Relaxed structures: ZrSe2

In ZrSe2, every Zr atom was replaced by Sn or Hf. Each began in the structure of ZrSe2, and the atoms and the lattice relaxed within its symmetry.

ZrSe2 (R-3m), relaxed in HSE06+D3 (VASP):
{"group": "R-3m", "cell": {"a": 3.779, "c": 19.44}, "sites": [["Se", "6c", 0, 0, 0.253], ["Zr", "3a", 0, 0, 0]]}

ZrSe2 (R-3m), relaxed in vdW-DF3-opt2 (Quantum ESPRESSO):
{"group": "R-3m", "cell": {"a": 3.765, "c": 18.972}, "sites": [["Se", "6c", 0, 0, 0.2496], ["Zr", "3a", 0, 0, 0]]}

ZrSe2 (R-3m), relaxed in LDA (SIESTA):
{"group": "R-3m", "cell": {"a": 3.724, "c": 18.503}, "sites": [["Se", "6c", 0, 0, 0.248], ["Zr", "3a", 0, 0, 0]]}

SnSe2 (R-3m), relaxed in vdW-DF3-opt2 (Quantum ESPRESSO):
{"group": "R-3m", "cell": {"a": 3.855, "c": 18.72}, "sites": [["Se", "6c", 0, 0, 0.248], ["Sn", "3a", 0, 0, 0]]}

SnSe2 (R-3m), relaxed in LDA (SIESTA) (doubtful: it relaxed to a cell whose proportions differ from the given one's by over 8%):
{"group": "R-3m", "cell": {"a": 3.845, "c": 17.784}, "sites": [["Se", "6c", 0, 0, 0.244], ["Sn", "3a", 0, 0, 0]]}

HfSe2 (R-3m), relaxed in HSE06+D3 (VASP):
{"group": "R-3m", "cell": {"a": 3.741, "c": 19.449}, "sites": [["Hf", "3a", 0, 0, 0], ["Se", "6c", 0, 0, 0.2535]]}

HfSe2 (R-3m), relaxed in vdW-DF3-opt2 (Quantum ESPRESSO):
{"group": "R-3m", "cell": {"a": 3.733, "c": 19.035}, "sites": [["Hf", "3a", 0, 0, 0], ["Se", "6c", 0, 0, 0.2505]]}

HfSe2 (R-3m), relaxed in LDA (SIESTA):
{"group": "R-3m", "cell": {"a": 3.688, "c": 18.466}, "sites": [["Hf", "3a", 0, 0, 0], ["Se", "6c", 0, 0, 0.2486]]}

SnSe2 (R-3m), held on the lattice of ZrSe2, relaxed in HSE06+D3 (VASP):
{"group": "R-3m", "cell": {"a": 3.779, "c": 19.441}, "sites": [["Se", "6c", 0, 0, 0.2525], ["Sn", "3a", 0, 0, 0]]}

SnSe2 (R-3m), held on the lattice of ZrSe2, relaxed in rev-vdW-DF2 (VASP):
{"group": "R-3m", "cell": {"a": 3.771, "c": 18.991}, "sites": [["Se", "6c", 0, 0, 0.2477], ["Sn", "3a", 0, 0, 0]]}

SnSe2 (R-3m), held on the lattice of ZrSe2, relaxed in r2SCAN+D3(BJ) (VASP):
{"group": "R-3m", "cell": {"a": 3.789, "c": 18.978}, "sites": [["Se", "6c", 0, 0, 0.2499], ["Sn", "3a", 0, 0, 0]]}

SnSe2 (R-3m), held on the lattice of ZrSe2, relaxed in vdW-DF3-opt2 (Quantum ESPRESSO):
{"group": "R-3m", "cell": {"a": 3.766, "c": 18.965}, "sites": [["Se", "6c", 0, 0, 0.2476], ["Sn", "3a", 0, 0, 0]]}

SnSe2 (R-3m), held on the lattice of ZrSe2, relaxed in r2SCAN+rVV10 (VASP):
{"group": "R-3m", "cell": {"a": 3.795, "c": 19.079}, "sites": [["Se", "6c", 0, 0, 0.2503], ["Sn", "3a", 0, 0, 0]]}

SnSe2 (R-3m), held on the lattice of ZrSe2, relaxed in LDA (SIESTA):
{"group": "R-3m", "cell": {"a": 3.724, "c": 18.497}, "sites": [["Se", "6c", 0, 0, 0.2452], ["Sn", "3a", 0, 0, 0]]}
